Relaxed structures: Ti2AlC

In Ti2AlC, every Al atom was replaced by Zr, Ru, Hf or Ta. Each began in the structure of Ti2AlC, and the atoms and the lattice relaxed within its symmetry.

Ti2AlC (P63/mmc), relaxed in PBEsol (our DFT code):
{"group": "P6_3/mmc", "cell": {"a": 3.038, "c": 13.635}, "sites": [["Al", "2c", "1/3", "2/3", 0.25], ["C", "2a", 0, 0, 0], ["Ti", "4f", "1/3", "2/3", 0.5833]]}

Ti2AlC (P63/mmc), relaxed in optB88-vdW (VASP):
{"group": "P6_3/mmc", "cell": {"a": 3.069, "c": 13.691}, "sites": [["Al", "2c", "1/3", "2/3", 0.25], ["C", "2a", 0, 0, 0], ["Ti", "4f", "1/3", "2/3", 0.5838]]}

Ti2AlC (P63/mmc), relaxed in OFR2 (VASP):
{"group": "P6_3/mmc", "cell": {"a": 3.047, "c": 13.653}, "sites": [["Al", "2c", "1/3", "2/3", 0.25], ["C", "2a", 0, 0, 0], ["Ti", "4f", "1/3", "2/3", 0.5841]]}

Ti2ZrC (P63/mmc), unstable to distortion according to a learned potential, relaxed in OFR2 (VASP):
{"group": "P6_3/mmc", "cell": {"a": 3.054, "c": 15.241}, "sites": [["C", "2a", 0, 0, 0], ["Ti", "4f", "1/3", "2/3", 0.5767], ["Zr", "2c", "1/3", "2/3", 0.25]]}

Ti2ZrC (P63/mmc), unstable to distortion according to a learned potential, relaxed in HSE06 (our DFT code):
{"group": "P6_3/mmc", "cell": {"a": 3.054, "c": 15.307}, "sites": [["C", "2a", 0, 0, 0], ["Ti", "4f", "1/3", "2/3", 0.5755], ["Zr", "2c", "1/3", "2/3", 0.25]]}

Ti2RuC (P63/mmc), relaxed in r2SCAN (our DFT code):
{"group": "P6_3/mmc", "cell": {"a": 2.985, "c": 13.041}, "sites": [["C", "2a", 0, 0, 0], ["Ru", "2c", "1/3", "2/3", 0.25], ["Ti", "4f", "1/3", "2/3", 0.594]]}

Ti2RuC (P63/mmc), relaxed in OFR2 (VASP):
{"group": "P6_3/mmc", "cell": {"a": 2.974, "c": 13.037}, "sites": [["C", "2a", 0, 0, 0], ["Ru", "2c", "1/3", "2/3", 0.25], ["Ti", "4f", "1/3", "2/3", 0.5943]]}

Ti2RuC (P63/mmc), relaxed in HSE06 (our DFT code):
{"group": "P6_3/mmc", "cell": {"a": 2.97, "c": 12.991}, "sites": [["C", "2a", 0, 0, 0], ["Ru", "2c", "1/3", "2/3", 0.25], ["Ti", "4f", "1/3", "2/3", 0.5942]]}

Ti2HfC (P63/mmc), relaxed in PBEsol (our DFT code):
{"group": "P6_3/mmc", "cell": {"a": 3.034, "c": 14.954}, "sites": [["C", "2a", 0, 0, 0], ["Hf", "2c", "1/3", "2/3", 0.25], ["Ti", "4f", "1/3", "2/3", 0.578]]}

Ti2HfC (P63/mmc), relaxed in OFR2 (VASP):
{"group": "P6_3/mmc", "cell": {"a": 3.053, "c": 14.955}, "sites": [["C", "2a", 0, 0, 0], ["Hf", "2c", "1/3", "2/3", 0.25], ["Ti", "4f", "1/3", "2/3", 0.5788]]}

Ti2HfC (P63/mmc), relaxed in HSE06 (our DFT code):
{"group": "P6_3/mmc", "cell": {"a": 3.059, "c": 15.049}, "sites": [["C", "2a", 0, 0, 0], ["Hf", "2c", "1/3", "2/3", 0.25], ["Ti", "4f", "1/3", "2/3", 0.5773]]}

Ti2TaC (P63/mmc), unstable to distortion according to a learned potential, relaxed in optB88-vdW (VASP):
{"group": "P6_3/mmc", "cell": {"a": 2.998, "c": 14.684}, "sites": [["C", "2a", 0, 0, 0], ["Ta", "2c", "1/3", "2/3", 0.25], ["Ti", "4f", "1/3", "2/3", 0.5821]]}

Ti2TaC (P63/mmc), unstable to distortion according to a learned potential, relaxed in OFR2 (VASP):
{"group": "P6_3/mmc", "cell": {"a": 2.986, "c": 14.612}, "sites": [["C", "2a", 0, 0, 0], ["Ta", "2c", "1/3", "2/3", 0.25], ["Ti", "4f", "1/3", "2/3", 0.5825]]}

Ti2TaC (P63/mmc), unstable to distortion according to a learned potential, relaxed in HSE06 (our DFT code):
{"group": "P6_3/mmc", "cell": {"a": 2.989, "c": 14.66}, "sites": [["C", "2a", 0, 0, 0], ["Ta", "2c", "1/3", "2/3", 0.25], ["Ti", "4f", "1/3", "2/3", 0.5813]]}

Ti2ZrC (P63/mmc), held on the lattice of Ti2AlC, relaxed in PBEsol (our DFT code):
{"group": "P6_3/mmc", "cell": {"a": 3.038, "c": 13.635}, "sites": [["C", "2a", 0, 0, 0], ["Ti", "4f", "1/3", "2/3", 0.5823], ["Zr", "2c", "1/3", "2/3", 0.25]]}

Ti2ZrC (P63/mmc), held on the lattice of Ti2AlC, relaxed in r2SCAN (our DFT code):
{"group": "P6_3/mmc", "cell": {"a": 3.055, "c": 13.717}, "sites": [["C", "2a", 0, 0, 0], ["Ti", "4f", "1/3", "2/3", 0.582], ["Zr", "2c", "1/3", "2/3", 0.25]]}

Ti2ZrC (P63/mmc), held on the lattice of Ti2AlC, relaxed in OFR2 (VASP):
{"group": "P6_3/mmc", "cell": {"a": 3.047, "c": 13.653}, "sites": [["C", "2a", 0, 0, 0], ["Ti", "4f", "1/3", "2/3", 0.5826], ["Zr", "2c", "1/3", "2/3", 0.25]]}

Ti2ZrC (P63/mmc), held on the lattice of Ti2AlC, relaxed in HSE06 (our DFT code):
{"group": "P6_3/mmc", "cell": {"a": 3.044, "c": 13.649}, "sites": [["C", "2a", 0, 0, 0], ["Ti", "4f", "1/3", "2/3", 0.5815], ["Zr", "2c", "1/3", "2/3", 0.25]]}
